Relaxed structures: AgCu

Films of AgCu were cut with (001), (100) or (101) faces. Each has the bulk's composition, and bare surfaces. The in-plane lattice was held at the bulk's, and all atoms relaxed.

The (001) surface of AgCu (P4/nmm), 14.0 Å film, relaxed in r2SCAN:
8
Lattice="2.8635 0 0 0 2.8635 0 0 0 24.9049" pbc="T T F"
Ag 1.432 0 6.519
Ag 0 1.432 8.575
Cu 1.432 0 10.351
Cu 0 1.432 11.751
Cu 1.432 0 13.154
Cu 0 1.432 14.554
Ag 1.432 0 16.329
Ag 0 1.432 18.386

The (001) surface of AgCu (P4/nmm), 14.0 Å film, relaxed in PBEsol:
8
Lattice="2.8337 0 0 0 2.8337 0 0 0 24.9049" pbc="T T F"
Ag 1.417 0 6.534
Ag 0 1.417 8.561
Cu 1.417 0 10.327
Cu 0 1.417 11.744
Cu 1.417 0 13.161
Cu 0 1.417 14.577
Ag 1.417 0 16.344
Ag 0 1.417 18.371

The (101) surface of AgCu (P4/nmm), 8.3 Å film, relaxed in r2SCAN:
24
Lattice="14.3197 0 0 0 2.8635 0 0 0 20.7881" pbc="T T F"
Cu 12.173 0 6.728
Ag 5.681 1.432 6.757
Cu 0.537 0 7.239
Ag 9.953 1.432 7.267
Ag 3.372 0 7.612
Ag 7.621 0 8.272
Cu 13.231 1.432 8.327
Cu 1.585 1.432 8.919
Cu 11.303 0 9.09
Ag 5.282 1.432 9.52
Cu 14.268 0 10.041
Ag 9.289 1.432 10.147
Ag 3.049 0 10.641
Cu 12.389 1.432 10.747
Ag 7.055 0 11.268
Cu 1.035 1.432 11.698
Cu 10.753 0 11.869
Cu 13.426 0 12.461
Ag 4.717 1.432 12.516
Ag 8.966 1.432 13.176
Ag 2.385 0 13.521
Cu 11.801 1.432 13.549
Ag 6.656 0 14.031
Cu 0.164 1.432 14.06

The (101) surface of AgCu (P4/nmm), 8.3 Å film, relaxed in PBEsol:
24
Lattice="14.2491 0 0 0 2.8337 0 0 0 20.7881" pbc="T T F"
Cu 12.071 0 6.746
Ag 5.661 1.417 6.797
Cu 0.537 0 7.256
Ag 9.867 1.417 7.305
Ag 3.384 0 7.666
Ag 7.567 0 8.313
Cu 13.15 1.417 8.337
Cu 1.59 1.417 8.933
Cu 11.219 0 9.102
Ag 5.262 1.417 9.527
Cu 14.201 0 10.041
Ag 9.223 1.417 10.154
Ag 3.054 0 10.634
Cu 12.325 1.417 10.747
Ag 7.015 0 11.261
Cu 1.057 1.417 11.686
Cu 10.687 0 11.855
Cu 13.376 0 12.451
Ag 4.71 1.417 12.475
Ag 8.893 1.417 13.123
Ag 2.41 0 13.483
Cu 11.74 1.417 13.533
Ag 6.615 0 13.991
Cu 0.206 1.417 14.042
